Relaxed structures: InSc2BN4

Biaxial strain was applied to InSc2BN4 in the (010) plane. Positive strain is tensile. Indices refer to the conventional cell of the ordered crystal (Cm). The atoms and the rest of the lattice relaxed, so that the only stress is the imposed one.

InSc2BN4 (Cm), relaxed in RPBE (VASP) (doubtful: this method may have relaxed the cell to another structure than the given one):
{"group": "Cm", "cell": {"a": 11.926, "b": 3.625, "c": 6.451, "beta": 119.68}, "sites": [["B", "2a", 0.3011, 0, 0.7628], ["In", "2a", 0.2424, 0.5, 0.0356], ["N", "2a", 0.201, 0, 0.8089], ["N", "2a", 0.2137, 0.5, 0.3332], ["N", "2a", 0.4189, 0, 0.7756], ["N", "2a", 0.4547, 0.5, 0.2819], ["Sc", "2a", 0.0223, 0.5, 0.2046], ["Sc", "2a", 0.406, 0.5, 0.5573]]}

InSc2BN4 (Cm), -1.5% biaxial strain in the (010) plane, relaxed in PBEsol (our DFT code):
{"group": "Cm", "cell": {"a": 11.226, "b": 3.509, "c": 5.651, "beta": 118.48}, "sites": [["B", "2a", 0.2282, 0.5, 0.351], ["In", "2a", 0.2623, 0, 0.9664], ["N", "2a", 0.0522, 0, 0.7366], ["N", "2a", 0.0803, 0.5, 0.219], ["N", "2a", 0.2716, 0, 0.5774], ["N", "2a", 0.319, 0.5, 0.2268], ["Sc", "2a", 0.047, 0, 0.3725], ["Sc", "2a", 0.4795, 0, 0.7903]]}

InSc2BN4 (Cm), -1.5% biaxial strain in the (010) plane, relaxed in RPBE (VASP) (doubtful: it relaxed to a cell whose proportions differ from the given one's by over 8%):
{"group": "Cm", "cell": {"a": 11.743, "b": 3.655, "c": 6.363, "beta": 119.7}, "sites": [["B", "2a", 0.2977, 0, 0.7559], ["In", "2a", 0.2411, 0.5, 0.0345], ["N", "2a", 0.196, 0, 0.8035], ["N", "2a", 0.2162, 0.5, 0.3412], ["N", "2a", 0.4196, 0, 0.7773], ["N", "2a", 0.4551, 0.5, 0.2787], ["Sc", "2a", 0.0221, 0.5, 0.204], ["Sc", "2a", 0.4123, 0.5, 0.5648]]}

InSc2BN4 (Cm), -0.75% biaxial strain in the (010) plane, relaxed in PBEsol (our DFT code):
{"group": "Cm", "cell": {"a": 11.311, "b": 3.469, "c": 5.694, "beta": 118.48}, "sites": [["B", "2a", 0.2289, 0.5, 0.3527], ["In", "2a", 0.2611, 0, 0.9649], ["N", "2a", 0.0525, 0, 0.7349], ["N", "2a", 0.0815, 0.5, 0.2174], ["N", "2a", 0.2711, 0, 0.5776], ["N", "2a", 0.3196, 0.5, 0.229], ["Sc", "2a", 0.0469, 0, 0.3728], ["Sc", "2a", 0.4785, 0, 0.7907]]}

InSc2BN4 (Cm), -0.75% biaxial strain in the (010) plane, relaxed in RPBE (VASP) (doubtful: this method may have relaxed the cell to another structure than the given one):
{"group": "Cm", "cell": {"a": 11.832, "b": 3.639, "c": 6.411, "beta": 119.7}, "sites": [["B", "2a", 0.2994, 0, 0.7595], ["In", "2a", 0.2417, 0.5, 0.0351], ["N", "2a", 0.1986, 0, 0.8064], ["N", "2a", 0.2149, 0.5, 0.3369], ["N", "2a", 0.4193, 0, 0.7765], ["N", "2a", 0.4549, 0.5, 0.2805], ["Sc", "2a", 0.0221, 0.5, 0.2042], ["Sc", "2a", 0.409, 0.5, 0.5609]]}

InSc2BN4 (Cm), +0.75% biaxial strain in the (010) plane, relaxed in PBEsol (our DFT code):
{"group": "Cm", "cell": {"a": 11.482, "b": 3.403, "c": 5.78, "beta": 118.48}, "sites": [["B", "2a", 0.27, 0, 0.6449], ["In", "2a", 0.2413, 0.5, 0.0376], ["N", "2a", 0.18, 0, 0.7681], ["N", "2a", 0.2293, 0.5, 0.4221], ["N", "2a", 0.4164, 0, 0.785], ["N", "2a", 0.4472, 0.5, 0.2681], ["Sc", "2a", 0.023, 0.5, 0.208], ["Sc", "2a", 0.4529, 0.5, 0.6262]]}

InSc2BN4 (Cm), +0.75% biaxial strain in the (010) plane, relaxed in RPBE (VASP) (doubtful: this method may have relaxed the cell to another structure than the given one):
{"group": "Cm", "cell": {"a": 12.011, "b": 3.61, "c": 6.508, "beta": 119.7}, "sites": [["B", "2a", 0.3027, 0, 0.766], ["In", "2a", 0.243, 0.5, 0.0364], ["N", "2a", 0.2036, 0, 0.8122], ["N", "2a", 0.2124, 0.5, 0.3289], ["N", "2a", 0.4184, 0, 0.7742], ["N", "2a", 0.4547, 0.5, 0.2838], ["Sc", "2a", 0.0223, 0.5, 0.205], ["Sc", "2a", 0.4031, 0.5, 0.5534]]}

InSc2BN4 (Cm), +1.5% biaxial strain in the (010) plane, relaxed in PBEsol (our DFT code):
{"group": "Cm", "cell": {"a": 11.568, "b": 3.376, "c": 5.823, "beta": 118.48}, "sites": [["B", "2a", 0.2303, 0.5, 0.3558], ["In", "2a", 0.2576, 0, 0.9614], ["N", "2a", 0.0529, 0, 0.7305], ["N", "2a", 0.0845, 0.5, 0.2143], ["N", "2a", 0.2706, 0, 0.578], ["N", "2a", 0.32, 0.5, 0.2327], ["Sc", "2a", 0.0476, 0, 0.3748], ["Sc", "2a", 0.4765, 0, 0.7925]]}

InSc2BN4 (Cm), +1.5% biaxial strain in the (010) plane, other dimensions held, relaxed in PBEsol (our DFT code):
{"group": "Cm", "cell": {"a": 11.568, "b": 3.434, "c": 5.823, "beta": 118.48}, "sites": [["B", "2a", 0.2288, 0.5, 0.349], ["In", "2a", 0.2576, 0, 0.9627], ["N", "2a", 0.0518, 0, 0.7311], ["N", "2a", 0.084, 0.5, 0.2159], ["N", "2a", 0.2713, 0, 0.5818], ["N", "2a", 0.3184, 0.5, 0.229], ["Sc", "2a", 0.0514, 0, 0.379], ["Sc", "2a", 0.4766, 0, 0.7915]]}

InSc2BN4 (Cm), +1.5% biaxial strain in the (010) plane, other dimensions held, relaxed in RPBE (VASP) (doubtful: this method may have relaxed the cell to another structure than the given one):
{"group": "Cm", "cell": {"a": 12.1, "b": 3.625, "c": 6.556, "beta": 119.7}, "sites": [["B", "2a", 0.3045, 0, 0.7693], ["In", "2a", 0.2436, 0.5, 0.0368], ["N", "2a", 0.2072, 0, 0.8176], ["N", "2a", 0.2107, 0.5, 0.3244], ["N", "2a", 0.4177, 0, 0.7714], ["N", "2a", 0.4546, 0.5, 0.2853], ["Sc", "2a", 0.022, 0.5, 0.2057], ["Sc", "2a", 0.3998, 0.5, 0.5495]]}
